Trigonal Mg2CaHgO4 from first principles

Mg2CaHgO4 was modelled from Mg2CdZnO4 (R3m; itself made from ZnO by substitution) by replacing Cd by Ge, then replacing Zn by Hg, then replacing Ge by Ca.

Method
The geometry is from PBE+D3(BJ) (420 eV cutoff) under symmetry constraints.

Computing times, on virtual CPUs of a shared Intel Xeon (Granite Rapids) server
Method | k-points | One run
PBE+D3(BJ) | 13×13×13 | 2.7 min on 1 CPU
One run is the wall time to compute the 8-atom cell from scratch, at fixed geometry with those k-points, plus any analysis of its bands, orbitals and charges, which differs between methods.

An atom moved by 1.2 Å as the cell relaxed, so its bonds may not be those that it was built with. The cell's proportions changed by 31% as it relaxed. A machine-learned potential finds that this structure, once disturbed, distorts and gains at least 50 meV per atom. Spin-orbit coupling is left out of the properties listed below, though the crystal holds Hg. In PBE+D3(BJ), the valence edge lies off the points of symmetry and was only roughly located, which at times puts the hole mass 10% or more off.

Structure
The crystal is trigonal (R3m). Its primitive cell in POSCAR format:
Mg2CaHgO4
1.0
-3.1914 0 0
1.5957 -2.7639 0
1.5957 0.9213 10.6076
O Mg Hg Ca
4 2 1 1
Direct
0.2249 0.6124 0.8373
0.7481 0.8741 0.6222
0.2667 0.1333 0.4
0.7586 0.3793 0.1379
0.4903 0.2452 0.7355
0.0078 0.5039 0.5117
0.9931 0.9966 0.9897
0.5105 0.7552 0.2657

Ca has 6 O at 2.29 to 2.33 Å; Mg has 6 O at 2.14 to 2.20 Å; Hg has 6 O at 2.42 to 2.45 Å.

Properties
Property | PBE+D3(BJ)
Band gap (eV) | 1.31
Formation energy (eV/atom) | −2.145
Volume per atom (Å³) | 11.70
Harmonic-mean electron mass (m_e) | 0.360
Harmonic-mean hole mass (m_e) | 1.33

In PBE+D3(BJ) the gap is indirect; the valence edge is mainly O p; the conduction edge is mainly O p and Hg s.